Relaxed structures: PbTiO3

One point defect at a time was put into PbTiO3: O vacancy (next to 2 Ti); Ti vacancy; H interstitial. The perfect cell has 30 atoms. Its lattice was held, and the atoms relaxed.

A neutral O vacancy (next to 2 Ti) in PbTiO3 (P4mm), 30-atom cell, relaxed in PBEsol (Quantum ESPRESSO) (doubtful):
29
Lattice="3.8616 3.8616 -4.2582 3.8616 -3.8616 -4.2582 -3.8616 0 -8.5163" pbc="T T T"
Pb 3.848 0.16 -16.439
O 1.951 0.024 -14.89
Ti 1.952 -1.931 -14.562
Ti 1.809 1.931 -14.521
O 1.977 -1.931 -12.786
O 2.044 1.931 -12.779
Pb 3.905 0.041 -12.336
Pb -0.014 -0.16 -12.181
O 1.91 -0.024 -10.665
O 5.784 0 -10.669
O 0.001 1.931 -10.659
O -1.91 -0.024 -10.632
Ti 2.062 -1.931 -10.349
Ti 1.926 1.931 -10.345
O 1.886 -1.931 -8.577
O 1.965 1.931 -8.58
Pb 0.043 -0.041 -8.078
Pb 3.835 -0.009 -7.993
O 0.003 -1.931 -6.448
O 3.857 -1.931 -6.388
O -1.951 0.024 -6.407
O 1.923 0 -6.411
O 0.034 1.931 -6.434
O 3.829 1.931 -6.408
Ti 1.913 -1.931 -6.025
Ti 1.926 1.931 -5.99
O 1.853 -1.931 -4.256
O 1.866 1.931 -4.236
Pb -0.026 0.009 -3.735

A neutral H interstitial in PbTiO3 (P4mm), 30-atom cell, spin-polarized, relaxed in PBEsol (Quantum ESPRESSO) (doubtful):
31
Lattice="3.8616 3.8616 -4.2582 3.8616 -3.8616 -4.2582 -3.8616 0 -8.5163" pbc="T T T"
Pb 3.746 0 -16.578
O 1.928 0 -14.887
Ti 1.966 -1.918 -14.506
Ti 1.966 1.918 -14.506
O 1.958 -1.968 -12.734
O 1.958 1.968 -12.734
Pb -0.053 0 -12.313
Pb 3.958 0 -12.296
O 0.03 -1.988 -10.66
O -1.859 0 -10.672
O 1.918 0 -10.731
O 5.813 0 -10.713
O 0.03 1.988 -10.66
Ti 1.943 -1.838 -10.342
Ti 1.943 1.838 -10.342
O 1.927 -1.823 -8.546
O 1.927 1.823 -8.546
Pb 0.149 0 -8.169
Pb 3.891 0 -7.97
O 3.893 -1.958 -6.393
O 0.018 -1.931 -6.415
O 1.967 0 -6.384
O 0.018 1.931 -6.415
O 3.893 1.958 -6.393
O -1.782 0 -6.247
Ti 1.931 -1.924 -6.052
Ti 1.931 1.924 -6.052
H -0.858 0 -5.869
O 1.978 -1.967 -4.266
O 1.978 1.967 -4.266
Pb 0.093 0 -3.598
